Relaxed structures: SrF2

One point defect at a time was put into strained SrF2: Sr vacancy; Sr interstitial. The perfect cell has 24 atoms. Its lattice was held, and the atoms relaxed.

SrF2 (I4/mmm), under -2.25% of biaxial strain in the (001) plane, relaxed in PBEsol (GPAW):
{"group": "I4/mmm", "cell": {"a": 3.987, "c": 5.864}, "sites": [["F", "4d", 0, 0.5, 0.25], ["Sr", "2a", 0, 0, 0]]}

A neutral Sr vacancy in SrF2 (I4/mmm), under -2.25% of biaxial strain in the (001) plane, 24-atom cell, spin-polarized, relaxed in PBEsol (GPAW):
{"group": "I4/mmm", "cell": {"a": 7.973, "c": 11.727}, "sites": [["F", "16n", 0, 0.2485, 0.3762], ["F", "16n", 0, 0.2622, 0.1323], ["Sr", "2b", 0, 0, 0.5], ["Sr", "4c", 0, 0.5, 0], ["Sr", "8f", 0.25, 0.25, 0.25]]}

A neutral Sr interstitial in SrF2 (I4/mmm), under -2.25% of biaxial strain in the (001) plane, 24-atom cell, relaxed in PBEsol (GPAW):
{"group": "I4/mmm", "cell": {"a": 7.973, "c": 11.727}, "sites": [["F", "16n", 0, 0.2448, 0.1211], ["F", "16n", 0, 0.2653, 0.3656], ["Sr", "2a", 0, 0, 0], ["Sr", "4d", 0, 0.5, 0.25], ["Sr", "4e", 0, 0, 0.2715], ["Sr", "8h", 0.2224, 0.2224, 0.5]]}
